Relaxed structures from a DFT study of interstitial Fe in HfO2 (P21/c)

They can include metastable forms, forms that only their symmetry keeps from distorting, and reference structures, such as a clean host or a free molecule. Many lattices were held, and may come from another functional.

A supercell with the defect (1 Fe, 24 Hf and 48 O atoms, charge +3, net moment 3 μB), relaxed in r2SCAN:
73
Lattice="5.95 -5.1583 -5.2013 5.95 5.1583 -5.2013 9.3195 0 5.1823" pbc="T T T"
Hf 12.513 0.221 -8.739
O 11.115 1.374 -7.841
O 11.675 -1.331 -7.667
O 13.493 0.817 -7.011
O 8.405 0.874 -6.958
Hf 10.074 -0.23 -6.672
Hf 15.27 -0.176 -6.716
Hf 7.208 2.35 -6.3
O 14.108 -1.733 -6.091
O 8.953 -1.77 -6.007
O 8.974 3.55 -6.007
O 10.778 1.24 -5.281
O 15.873 1.248 -5.33
O 11.279 -1.265 -5.093
O 6.212 -1.24 -5.127
O 16.382 -1.239 -5.119
O 6.213 3.943 -5.081
O 8.016 -3.55 -4.402
O 13.088 1.722 -4.385
O 8.037 1.77 -4.402
Hf 14.825 -2.366 -4.149
Hf 9.782 -2.35 -4.109
Hf 9.813 2.693 -4.108
Hf 14.809 2.791 -4.127
Hf 6.916 0.23 -3.736
Hf 11.947 0.19 -3.673
Hf 17.015 0.225 -3.709
O 8.557 4.371 -3.572
O 8.585 -0.874 -3.45
O 13.659 -0.854 -3.445
O 18.75 -0.82 -3.424
O 10.352 -3.842 -2.731
O 5.315 1.331 -2.742
O 10.363 1.307 -2.692
O 15.443 1.338 -2.726
O 5.875 -1.374 -2.568
O 10.866 -1.338 -2.5
O 15.947 -1.307 -2.534
O 10.816 3.815 -2.528
O 12.65 -4.31 -1.804
O 7.559 0.82 -1.802
O 12.65 0.854 -1.781
Hf 4.477 -0.221 -1.67
Hf 14.362 -0.19 -1.553
O 2.482 0.788 -1.635
Hf 9.294 -0.225 -1.517
Hf 6.443 -2.807 -1.053
Hf 11.501 -2.79 -1.099
Hf 16.496 -2.693 -1.118
Hf 6.45 2.372 -1.08
Hf 11.484 2.366 -1.078
O 8.151 -1.751 -0.829
O 13.222 -1.723 -0.841
O 13.219 3.423 -0.819
O 14.989 -3.885 -0.082
O 4.826 1.216 -0.126
O 9.927 1.239 -0.107
O 15.03 1.265 -0.133
Fe 2.545 0 -0.003
O 5.37 -1.273 0.057
O 10.437 -1.247 0.104
O 12.208 -3.407 0.805
O 7.14 1.736 0.795
O 12.201 1.733 0.865
Hf 13.916 -2.351 1.029
Hf 13.909 2.786 1.055
Hf 6 0.207 1.506
Hf 11.039 0.176 1.49
O 7.709 -0.848 1.78
O 12.816 -0.817 1.784
O 9.543 1.343 2.503
O 10.007 -1.317 2.706
Hf 8.409 -0.207 3.671

A supercell with the defect (1 Fe, 48 Hf and 96 O atoms, charge +3, net moment 3 μB), relaxed in r2SCAN:
145
Lattice="-4.2297 10.3166 -5.1886 -4.2297 -10.3166 -5.1886 -6.8102 0 10.3962" pbc="T T T"
Hf -7.848 0.236 -8.715
O -8.678 -1.311 -7.649
O -6.84 -4.293 -6.977
O -6.875 0.858 -6.99
Hf -10.282 -0.213 -6.64
Hf -7.998 -2.788 -6.258
Hf -8.014 2.408 -6.236
O -6.268 -1.712 -6.07
O -6.279 3.435 -5.997
O -4.476 -3.912 -5.3
O -9.561 1.249 -5.275
O -4.48 1.251 -5.304
O -4.474 6.414 -5.296
O -4.503 -9.042 -5.25
O -9.078 -1.25 -5.091
O -7.268 -3.413 -4.378
O -7.247 1.747 -4.376
O -7.279 6.893 -4.361
Hf -5.606 -7.487 -4.107
Hf -10.624 -2.409 -4.13
Hf -5.529 -2.372 -4.124
Hf -5.528 2.813 -4.101
Hf -5.587 7.941 -4.103
Hf -8.437 -4.944 -3.674
Hf -3.347 -4.938 -3.662
Hf -8.356 0.212 -3.725
Hf -3.34 0.214 -3.668
Hf -8.434 5.366 -3.66
Hf -3.34 5.379 -3.674
O -6.712 -5.979 -3.407
O -11.764 -0.859 -3.376
O -6.655 -0.83 -3.445
O -6.704 4.314 -3.407
O -9.997 -3.84 -2.688
O -4.909 -3.822 -2.701
O -9.96 1.31 -2.717
O -4.9 1.34 -2.698
O -4.903 6.506 -2.699
O -5.018 -8.928 -2.639
O -4.411 -6.477 -2.489
O -9.391 -1.389 -2.538
O -4.391 -1.329 -2.489
O -9.505 3.81 -2.478
O -4.4 3.845 -2.488
O -7.696 -4.338 -1.77
O -2.603 -4.305 -1.784
O -7.714 0.816 -1.775
O -2.603 0.864 -1.772
O -7.705 6.002 -1.77
Hf -10.79 -0.237 -1.65
O -12.779 0.781 -1.618
Hf -5.971 -5.373 -1.503
Hf -5.961 -0.216 -1.512
Hf -5.975 4.95 -1.517
Hf -8.803 -2.83 -1.069
Hf -3.776 -2.791 -1.082
Hf -8.822 2.375 -1.073
Hf -3.789 2.371 -1.077
Hf -8.881 7.503 -1.076
O -7.14 -6.904 -0.799
O -7.109 -1.748 -0.822
O -2.029 -1.737 -0.813
O -12.255 -1.613 -0.782
O -7.13 3.423 -0.815
O -2.058 3.442 -0.815
O -7.161 8.569 -0.801
O -10.433 -3.901 -0.092
O -5.331 -3.913 -0.101
O -10.454 1.214 -0.108
O -5.351 1.247 -0.102
O -10.434 6.398 -0.088
O -5.337 6.409 -0.104
Fe -12.724 0 0.015
O -9.932 -6.405 0.123
O -4.842 -6.41 0.116
O -9.906 -1.275 0.073
O -4.828 -1.248 0.114
O -9.934 3.902 0.119
O -4.848 3.913 0.113
O -13.197 -3.4 0.822
O -8.121 -3.442 0.827
O -13.194 1.612 0.813
O -8.15 1.737 0.824
O -3.07 1.747 0.834
O -8.13 6.881 0.82
O -8.14 -8.605 0.893
Hf -6.41 -7.529 1.081
Hf -11.418 -2.472 1.099
Hf -6.39 -2.371 1.088
Hf -11.441 2.831 1.105
Hf -6.403 2.791 1.094
Hf -9.263 -4.963 1.533
Hf -9.273 0.204 1.525
Hf -4.218 0.215 1.524
Hf -9.281 5.383 1.529
O -12.67 -0.781 1.649
O -7.569 -6.024 1.801
O -7.576 -0.864 1.784
O -2.465 -0.817 1.787
O -12.683 4.253 1.799
O -7.576 4.304 1.796
O -10.841 -3.846 2.508
O -5.779 -3.846 2.5
O -10.872 1.332 2.488
O -5.788 1.329 2.5
O -10.865 6.481 2.508
O -10.378 -6.471 2.712
O -10.426 -1.338 2.687
O -5.279 -1.341 2.71
O -10.354 3.835 2.711
O -5.27 3.821 2.712
O -10.347 8.984 2.731
O -8.562 -4.323 3.433
O -8.577 0.835 3.418
O -8.536 6.063 3.421
O -3.524 0.829 3.457
Hf -11.956 -5.355 3.686
Hf -6.839 -5.38 3.685
Hf -11.914 -0.17 3.71
Hf -6.839 -0.215 3.68
Hf -11.938 4.933 3.691
Hf -6.832 4.938 3.674
Hf -9.801 -7.845 4.12
Hf -9.715 -2.795 4.133
Hf -9.711 2.369 4.126
Hf -4.65 2.371 4.136
Hf -9.778 7.485 4.114
O -8.022 -6.917 4.397
O -8 -1.732 4.388
O -7.996 3.431 4.385
O -6.203 1.238 5.11
O -10.786 -6.416 5.311
O -5.699 -1.251 5.316
O -10.786 -1.238 5.298
O -10.785 3.918 5.307
O -10.765 9.102 5.328
O -8.993 -3.431 6.023
O -8.989 1.732 6.02
Hf -7.279 -2.369 6.282
Hf -7.275 2.794 6.275
Hf -5.075 0.169 6.698
O -8.412 -0.836 6.99
O -8.427 4.322 6.975
O -6.564 1.337 7.721
Hf -7.716 -0.205 8.883

A supercell with the defect (1 Fe, 24 Hf and 48 O atoms, charge +3, net moment 3 μB), relaxed in HSE06:
73
Lattice="5.9533 -5.1465 -5.1997 5.9533 5.1465 -5.1997 9.3196 0 5.1751" pbc="T T T"
Hf 12.52 0.222 -8.728
O 11.125 1.369 -7.838
O 11.673 -1.326 -7.664
O 13.504 0.825 -7.019
O 8.417 0.88 -6.972
Hf 10.077 -0.23 -6.672
Hf 15.275 -0.177 -6.721
Hf 7.217 2.342 -6.3
O 14.104 -1.719 -6.082
O 8.948 -1.754 -5.99
O 8.983 3.549 -6.001
O 10.79 1.236 -5.28
O 15.886 1.245 -5.337
O 11.276 -1.267 -5.092
O 6.209 -1.237 -5.129
O 16.379 -1.238 -5.122
O 6.221 3.94 -5.08
O 8.016 -3.55 -4.409
O 13.102 1.705 -4.399
O 8.05 1.753 -4.419
Hf 14.828 -2.361 -4.155
Hf 9.782 -2.343 -4.109
Hf 9.816 2.686 -4.111
Hf 14.813 2.784 -4.133
Hf 6.922 0.229 -3.737
Hf 11.952 0.189 -3.672
Hf 17.023 0.223 -3.713
O 8.554 4.356 -3.572
O 8.582 -0.881 -3.437
O 13.655 -0.865 -3.436
O 18.748 -0.833 -3.416
O 10.363 -3.835 -2.736
O 5.326 1.325 -2.745
O 10.374 1.304 -2.695
O 15.457 1.333 -2.733
O 5.874 -1.37 -2.572
O 10.862 -1.334 -2.501
O 15.944 -1.305 -2.54
O 10.812 3.806 -2.529
O 12.663 -4.288 -1.822
O 7.57 0.832 -1.818
O 12.663 0.864 -1.798
Hf 4.479 -0.223 -1.681
Hf 14.366 -0.19 -1.562
O 2.492 0.789 -1.638
Hf 9.296 -0.224 -1.521
Hf 6.446 -2.801 -1.05
Hf 11.505 -2.785 -1.102
Hf 16.502 -2.687 -1.123
Hf 6.451 2.365 -1.079
Hf 11.49 2.36 -1.079
O 8.145 -1.735 -0.819
O 13.217 -1.706 -0.836
O 13.218 3.428 -0.811
O 15 -3.874 -0.088
O 4.824 1.206 -0.13
O 9.939 1.237 -0.112
O 15.043 1.266 -0.142
Fe 2.546 -0.001 -0.005
O 5.365 -1.274 0.054
O 10.433 -1.246 0.103
O 12.22 -3.413 0.785
O 7.147 1.718 0.777
O 12.215 1.718 0.848
Hf 13.919 -2.347 1.016
Hf 13.915 2.781 1.044
Hf 6.002 0.204 1.504
Hf 11.044 0.176 1.487
O 7.703 -0.859 1.788
O 12.815 -0.826 1.785
O 9.553 1.339 2.495
O 10.002 -1.313 2.701
Hf 8.41 -0.205 3.661

A supercell with the defect (1 Fe, 24 Hf and 48 O atoms, charge +3, net moment 3 μB), relaxed in PBEsol:
73
Lattice="5.9388 -5.1564 -5.1834 5.9388 5.1564 -5.1834 9.2859 0 5.1461" pbc="T T T"
Hf 12.492 0.222 -8.719
O 11.091 1.376 -7.812
O 11.653 -1.336 -7.652
O 13.461 0.805 -6.982
O 8.386 0.864 -6.924
Hf 10.06 -0.236 -6.656
Hf 15.24 -0.183 -6.699
Hf 12.359 2.344 -6.243
O 14.082 -1.747 -6.089
O 8.941 -1.784 -6.001
O 8.952 3.548 -5.994
O 10.75 1.237 -5.266
O 15.828 1.245 -5.315
O 11.258 -1.262 -5.093
O 6.204 -1.238 -5.115
O 16.347 -1.237 -5.12
O 6.206 3.94 -5.074
O 8.002 -3.55 -4.388
O 13.047 1.74 -4.365
O 8.014 1.783 -4.38
Hf 14.792 -2.36 -4.147
Hf 9.765 -2.348 -4.105
Hf 9.794 2.701 -4.104
Hf 14.775 2.795 -4.127
Hf 6.894 0.235 -3.725
Hf 11.912 0.196 -3.671
Hf 16.965 0.232 -3.71
O 8.538 4.371 -3.562
O 8.568 -0.866 -3.457
O 13.632 -0.836 -3.461
O 18.707 -0.805 -3.445
O 10.321 -3.839 -2.722
O 5.301 1.335 -2.729
O 10.332 1.309 -2.687
O 15.395 1.339 -2.724
O 5.863 -1.377 -2.569
O 10.844 -1.34 -2.51
O 15.908 -1.31 -2.548
O 10.793 3.814 -2.535
O 12.607 -4.327 -1.797
O 7.533 0.804 -1.79
O 12.607 0.835 -1.774
Hf 4.462 -0.223 -1.662
Hf 14.328 -0.197 -1.564
O 2.477 0.784 -1.636
Hf 9.275 -0.233 -1.525
Hf 11.464 -2.796 -1.107
Hf 16.446 -2.702 -1.131
Hf 16.475 2.347 -1.13
Hf 6.429 2.366 -1.085
Hf 11.448 2.359 -1.088
O 13.193 -1.741 -0.87
O 8.135 -1.766 -0.85
O 13.191 3.404 -0.848
O 14.943 -3.886 -0.097
O 4.809 1.216 -0.124
O 9.893 1.236 -0.115
O 14.982 1.261 -0.142
O 5.358 -1.271 0.045
Fe 2.538 -0.001 -0.007
O 10.412 -1.246 0.08
O 12.166 -3.391 0.798
O 7.11 1.751 0.797
O 12.158 1.746 0.854
Hf 13.881 -2.346 1.009
Hf 13.872 2.789 1.033
Hf 5.976 0.211 1.492
Hf 11 0.182 1.464
O 7.694 -0.83 1.745
O 12.779 -0.805 1.747
O 9.508 1.341 2.484
O 9.98 -1.318 2.671
Hf 8.387 -0.212 3.64
